Relaxed structures: WMoO6

In WMoO6, one O atom in 24 (next to 1 W) was replaced by N or F. All runs used one cell of 32 atoms, in which the atoms and the lattice relaxed.

N substituting for O (next to 1 W) in WMoO6 (P4mm), 1 in 24, spin-polarized, relaxed in PBEsol (VASP):
{"group": "I4mm", "cell": {"a": 10.629, "c": 7.922}, "sites": [["Mo", "8c", 0.2498, 0.2498, 0.9643], ["N", "2a", 0, 0, 0.2599], ["O", "2a", 0, 0, 0.7549], ["O", "4b", 0, 0.5, 0.2554], ["O", "8c", 0.1258, 0.1258, 0.4991], ["O", "8c", 0.1262, 0.1262, 0.0022], ["O", "8c", 0.2489, 0.2489, 0.7466], ["O", "16e", 0.1253, 0.3745, 0.4998], ["W", "2a", 0, 0, 0.0329], ["W", "2a", 0, 0, 0.5299], ["W", "4b", 0, 0.5, 0.0321]]}

F substituting for O (next to 1 W) in WMoO6 (P4mm), 1 in 24, relaxed in PBEsol (VASP):
{"group": "I4mm", "cell": {"a": 10.628, "c": 7.9}, "sites": [["F", "2a", 0, 0, 0.2533], ["Mo", "8c", 0.2494, 0.2494, 0.4663], ["O", "2a", 0, 0, 0.7571], ["O", "4b", 0, 0.5, 0.2585], ["O", "8c", 0.1239, 0.1239, 0.4958], ["O", "8c", 0.1246, 0.1246, 0.0034], ["O", "8c", 0.248, 0.248, 0.7482], ["O", "16e", 0.1256, 0.374, 0.5027], ["W", "2a", 0, 0, 0.0007], ["W", "2a", 0, 0, 0.5268], ["W", "4b", 0, 0.5, 0.0345]]}
